Computed properties of VSn2S3Se3 (P3m1)

VSn2S3Se3 was derived from TiSn2S3Se3 (P3m1; itself made from SnS2 by substitution) by replacing Ti by V.

Method
PBE+D3(BJ): plane-wave DFT, gave the structure

Computing times, on virtual CPUs of a shared Intel Xeon (Granite Rapids) server
Method | k-points | One run
PBE+D3(BJ) | 10×10×2 | 1.8 min on 2 CPUs
One run is the wall time to compute the 9-atom cell from scratch, at fixed geometry with those k-points, plus any analysis of its bands, orbitals and charges, which differs between methods.

A machine-learned potential finds that this structure, once disturbed, distorts and gains at least 10 meV per atom. The density of states is a broadened average over interpolated bands, and can be 20% or more from the value at the Fermi level itself. The formation energy's elemental references include the S8 molecule. Bulk VSn2S3Se3 was computed with parallel spins. At its relaxed geometry under PBE+D3(BJ), the lower of two antiparallel starts ends within 15 meV per magnetic atom, so the true order is left open.

Structure
The crystal is trigonal (P3m1). Its primitive cell in JSON:
{"lattice_angstrom": [[3.6357, 0.0, 0.0], [-1.8179, 3.1486, 0.0], [0.0, 0.0, 17.3549]], "species": ["S", "S", "S", "V", "Se", "Se", "Se", "Sn", "Sn"], "fractional": [[0.3333, 0.6667, 0.0838], [0.3333, 0.6667, 0.4328], [0.6667, 0.3333, 0.5882], [0.0, 0.0, 0.6558], [0.6667, 0.3333, 0.2513], [0.3333, 0.6667, 0.7423], [0.6667, 0.3333, 0.9018], [0.0, 0.0, 0.9973], [0.0, 0.0, 0.3466]]}

Properties
Property | PBE+D3(BJ)
Formation energy (eV/atom) | −0.500
Spin moment per atom (μB) | 0.11
Volume per atom (Å³) | 22.07
Density of states at E_F (states/eV per atom) | 0.36

It has no band gap in PBE+D3(BJ), and the states at the Fermi level are mainly V d.